Relaxed structures from a DFT study of Si on Ce's site in CeO2 (Fm-3m)

They can include metastable forms and reference structures, such as a clean host or a free molecule. Learned potentials proposed many of the starting structures, and made any amorphous part.

A periodic cell (Ce19O40Si), relaxed in DD-RSH-CAM:
60
Lattice="-2.7188 5.4377 8.1565 8.1565 5.4377 2.7188 -8.1565 5.4377 -2.7188" pbc="T T T"
O -7.03 6.475 -1.815
O -4.194 6.888 -1.287
Ce -5.441 5.341 -0.004
Ce 0.014 5.432 0.024
Ce -2.695 2.71 0.08
Ce -2.693 8.177 0.07
O -6.763 6.86 1.162
O -4.098 3.988 1.289
O -1.301 6.853 1.324
O 1.34 3.841 1.39
O -1.363 4.201 1.395
O 4.013 4.193 1.404
O 1.439 6.578 1.352
O -4.117 9.424 1.374
O -4.054 6.718 1.478
O -1.478 9.456 1.48
O 1.598 9.204 1.618
Ce -0.096 2.692 2.74
Ce -2.706 5.457 2.735
Ce -5.457 8.129 2.719
Ce -0.035 8.181 2.693
Ce -2.7 10.859 2.688
Ce 2.711 5.393 2.759
O -1.39 6.724 4.018
O 1.37 4.141 4.101
O 3.98 6.702 4.066
O 1.303 6.85 4.109
O -6.909 9.423 4.054
O -1.378 9.446 4.116
O -4.134 9.581 4.077
O -4.043 12.323 4.083
O -1.319 3.982 4.178
O -4.108 6.886 4.234
O 1.347 9.599 4.208
O -1.331 12.127 4.175
O 6.557 7.032 4.318
O -9.72 10.031 4.296
Ce 0.07 5.443 5.38
Ce 2.721 8.136 5.441
Ce -2.726 8.231 5.375
Ce -5.447 10.868 5.442
Ce 0.011 10.904 5.442
Ce -2.786 13.574 5.455
O -1.194 7.045 6.654
O 4.112 9.607 6.704
O 1.367 12.146 6.711
O 1.434 6.711 6.817
O -4.034 9.292 6.817
O -6.719 9.621 6.768
O -1.305 9.731 6.83
O -4.091 12.012 6.797
O 1.435 9.436 6.903
O -1.382 12.536 6.863
O -3.6 6.479 7.054
Si -2.129 6.012 7.591
Ce 0.083 8.234 8.214
Ce 2.773 10.795 8.173
Ce 0.046 13.583 8.241
O 3.838 9.205 9.305
O 1.565 12.331 9.465

A periodic cell (Ce19O40Si, charge +1, net moment 1 μB), relaxed in DD-RSH-CAM:
60
Lattice="-2.7188 5.4377 8.1565 8.1565 5.4377 2.7188 -8.1565 5.4377 -2.7188" pbc="T T T"
O -6.969 6.276 -1.639
O -4.203 6.908 -1.304
Ce -2.758 8.148 -0.086
Ce -5.465 5.398 0.001
Ce -2.762 2.815 0.069
Si 0.262 10.708 0.157
O -0.854 9.898 1.048
O -6.81 6.915 1.207
O 1.247 3.764 1.305
O -4.126 4.026 1.287
O 3.926 4.175 1.349
O 1.411 6.529 1.342
O -1.346 7.072 1.28
O -3.88 9.48 1.344
O -1.4 4.342 1.413
O -4.117 6.754 1.471
O 1.699 9.114 1.677
Ce 2.735 5.404 2.727
Ce -2.759 5.521 2.739
Ce -5.451 8.179 2.711
Ce 0.037 8.157 2.681
Ce -2.734 10.997 2.686
Ce -0.097 2.763 2.772
O -1.423 9.473 3.898
O -1.393 6.742 3.972
O 3.943 6.744 4.049
O -6.93 9.435 4.039
O -4.169 9.618 4.041
O -4.044 12.335 4.035
O 1.45 4.181 4.082
O 1.268 6.888 4.114
O 1.318 9.636 4.189
O -1.368 12.171 4.156
O -1.324 4.021 4.26
O -4.109 6.891 4.272
O 6.526 7.149 4.322
O -9.718 9.802 4.547
Ce -2.65 8.254 5.322
Ce -0.016 5.52 5.444
Ce 2.683 8.169 5.416
Ce -5.464 10.844 5.405
Ce -0.005 10.942 5.405
Ce -2.793 13.577 5.456
O -1.261 7.06 6.569
O 4.067 9.617 6.665
O -1.356 9.727 6.725
O 1.361 12.154 6.689
O 1.388 6.713 6.816
O -4.025 9.228 6.818
O -6.698 9.649 6.759
O -4.109 12.009 6.763
O -1.389 12.469 6.83
O 1.357 9.425 6.855
O -3.411 6.273 7.298
Ce -0.058 8.138 8.121
Ce 2.649 10.764 8.075
Ce -2.724 10.867 8.141
Ce 0.036 13.583 8.194
O 3.786 9.217 9.243
O 1.601 12.319 9.46

A periodic cell (Ce19O40Si, charge +2), relaxed in HSE06:
60
Lattice="-2.7188 5.4377 8.1565 8.1565 5.4377 2.7188 -8.1565 5.4377 -2.7188" pbc="T T T"
O -7.202 6.664 -1.504
O -4.23 6.844 -1.348
Ce -2.717 8.165 -0.085
Ce -2.728 2.773 0.018
Ce -5.465 5.387 -0.011
Si -0.365 0.521 0.363
O -1.021 10.001 1.029
O 1.348 3.959 1.335
O -4.134 4.074 1.28
O 1.394 6.637 1.326
O -6.796 6.859 1.284
O -1.33 7.025 1.302
O 4.02 4.111 1.364
O -1.375 4.247 1.415
O -4.08 6.771 1.431
O -3.925 9.484 1.351
O 1.621 9.256 1.542
Ce 2.754 5.429 2.705
Ce -2.728 5.507 2.727
Ce -5.441 8.133 2.706
Ce 0.055 8.205 2.66
Ce -2.732 10.902 2.683
Ce -0.015 2.765 2.762
O -1.443 9.497 3.928
O -1.353 6.805 4.042
O 1.351 6.851 4.033
O -6.999 9.475 4.042
O -4.092 12.249 4.047
O 1.453 4.133 4.061
O 4.047 6.78 4.057
O -4.187 9.521 4.068
O 1.294 9.588 4.144
O -1.381 12.201 4.097
O -4.076 6.824 4.218
O 6.718 6.966 4.172
O -1.313 4.057 4.256
Ce 0.083 5.493 5.335
Ce -2.751 8.194 5.384
Ce 2.699 8.18 5.405
Ce -5.491 10.848 5.409
Ce -0.003 10.917 5.414
Ce -2.838 13.522 5.351
O -1.335 9.529 6.721
O 4.099 9.552 6.659
O 1.367 12.177 6.743
O -1.36 6.656 6.768
O 1.349 6.794 6.762
O -4.035 9.406 6.778
O 1.375 9.487 6.849
O -6.699 9.56 6.752
O -4.145 12.074 6.776
O -1.403 12.456 6.809
O -3.937 6.666 7.209
O -1.828 5.379 7.255
Ce 2.739 10.79 8.147
Ce -2.726 10.889 8.146
Ce -0.005 8.182 8.17
Ce 0.082 13.512 8.238
O 3.893 9.252 9.251
O 1.44 12.265 9.476

A periodic cell (Ce19O40Si, charge +4), relaxed in r2SCAN:
60
Lattice="-2.7188 5.4377 8.1565 8.1565 5.4377 2.7188 -8.1565 5.4377 -2.7188" pbc="T T T"
O -6.904 6.225 -1.537
O -4.113 6.88 -1.327
O -0.921 0.947 -0.268
Ce -2.678 8.162 -0.1
Ce -2.868 2.835 -0.031
Ce -5.374 5.527 0.053
Si 0.27 10.683 0.276
O -0.661 9.68 1.206
O 1.302 4.027 1.316
O -4.112 4.119 1.308
O 3.987 4.116 1.329
O 1.46 6.829 1.342
O -6.777 6.902 1.253
O -1.342 6.854 1.315
O -3.876 9.549 1.32
O -1.405 4.115 1.412
O -4.063 6.827 1.417
O 2.081 7.995 1.965
Ce 0.018 2.824 2.74
Ce 2.804 5.417 2.743
Ce -2.726 5.465 2.736
Ce -5.39 8.187 2.688
Ce -2.749 10.929 2.713
Ce -0.086 8.133 2.802
O 6.792 6.849 3.787
O -1.372 12.282 3.885
O 1.47 4.126 4.016
O -1.405 6.813 4.02
O -6.836 9.508 3.991
O -1.418 9.543 4.008
O -4.1 9.568 4.032
O 1.311 9.607 3.979
O 1.287 6.791 4.147
O 4.067 6.821 4.063
O -4.085 12.253 4.051
O -1.318 4.095 4.223
O -4.078 6.817 4.273
O -9.713 9.819 4.631
Ce -0.014 10.933 5.341
Ce -2.679 8.237 5.393
Ce 2.675 8.165 5.391
Ce -5.469 10.897 5.399
Ce -2.795 13.613 5.403
Ce -0.029 5.536 5.464
O -1.269 7.035 6.619
O 1.304 9.494 6.724
O 4.071 9.517 6.683
O -6.887 9.616 6.718
O -1.414 9.678 6.746
O 1.378 12.211 6.667
O -1.336 12.388 6.685
O 1.368 6.793 6.832
O -4.127 9.394 6.798
O -4.082 12.138 6.771
Ce 0.142 13.575 7.97
Ce -0.036 8.168 8.077
Ce -2.796 10.841 8.091
Ce 2.67 10.766 8.061
O 3.92 9.375 9.319
O 1.633 12.257 9.393

A periodic cell (Ce19O40Si, charge +2), relaxed in DD-RSH-CAM:
60
Lattice="-2.7188 5.4377 8.1565 8.1565 5.4377 2.7188 -8.1565 5.4377 -2.7188" pbc="T T T"
O -7.194 6.644 -1.476
O -4.216 6.87 -1.302
Ce -2.695 8.155 -0.071
Ce -2.705 2.767 0.027
Ce -5.443 5.367 0.012
Ce 0.012 5.448 0.011
Si -0.342 0.527 0.385
O -0.996 10.024 1.055
O -4.132 4.033 1.288
O -6.755 6.875 1.283
O -1.292 7.055 1.301
O 1.364 3.919 1.353
O 4.033 4.134 1.389
O -1.357 4.27 1.43
O 1.424 6.598 1.359
O -3.885 9.444 1.374
O -4.055 6.736 1.481
O 1.655 9.225 1.583
Ce 2.777 5.423 2.729
Ce -5.419 8.119 2.722
Ce 0.079 8.185 2.682
Ce -2.7 10.889 2.687
Ce 0.017 2.748 2.782
Ce -2.707 5.498 2.751
O -1.441 9.428 3.927
O -4.04 12.268 4.039
O 1.487 4.151 4.087
O -1.342 6.74 4.053
O 4.057 6.743 4.06
O 1.351 6.867 4.073
O -6.994 9.439 4.059
O -4.175 9.538 4.084
O -1.334 12.137 4.123
O 6.73 6.987 4.2
O 1.312 9.602 4.181
O -1.274 3.998 4.296
O -4.071 6.847 4.262
Ce 0.104 5.481 5.361
Ce -2.731 8.202 5.39
Ce 2.725 8.171 5.425
Ce -5.465 10.834 5.422
Ce 0.027 10.91 5.439
Ce -2.805 13.498 5.364
O -1.306 9.574 6.743
O 4.13 9.57 6.673
O 1.386 12.142 6.738
O -1.331 6.712 6.785
O 1.396 6.747 6.794
O -4.003 9.361 6.803
O -6.669 9.582 6.771
O -4.124 12.031 6.78
O -1.39 12.503 6.847
O 1.418 9.439 6.892
O -3.93 6.636 7.247
O -1.788 5.425 7.257
Ce 0.029 8.192 8.199
Ce 2.769 10.774 8.166
Ce 0.11 13.503 8.265
O 3.9 9.216 9.261
O 1.478 12.285 9.475
